Relaxed structures: Ca

Films of Ca with (110) faces were cut to different thicknesses. Each has the bulk's composition, and bare surfaces. The in-plane lattice was held at the bulk's, and all atoms relaxed.

The (110) surface of Ca (Fm-3m), 5.9 Å film, relaxed in PBE (GPAW):
3
Lattice="5.5265 0 0 0 3.9078 0 0 0 16.9087" pbc="T T F"
Ca 2.763 1.954 6.593
Ca 0 0 8.454
Ca 2.763 1.954 10.316

The (110) surface of Ca (Fm-3m), 7.8 Å film, relaxed in PBE (GPAW):
4
Lattice="5.5265 0 0 0 3.9078 0 0 0 18.863" pbc="T T F"
Ca 2.763 1.954 6.579
Ca 0 0 8.495
Ca 2.763 1.954 10.368
Ca 0 0 12.284

The (110) surface of Ca (Fm-3m), 9.8 Å film, relaxed in PBE (GPAW):
5
Lattice="5.5265 0 0 0 3.9078 0 0 0 20.8174" pbc="T T F"
Ca 2.763 1.954 6.558
Ca 0 0 8.472
Ca 2.763 1.954 10.409
Ca 0 0 12.345
Ca 2.763 1.954 14.259

The (110) surface of Ca (Fm-3m), 11.7 Å film, relaxed in PBE (GPAW):
6
Lattice="5.5265 0 0 0 3.9078 0 0 0 22.7717" pbc="T T F"
Ca 2.763 1.954 6.561
Ca 0 0 8.477
Ca 2.763 1.954 10.395
Ca 0 0 12.377
Ca 2.763 1.954 14.295
Ca 0 0 16.211
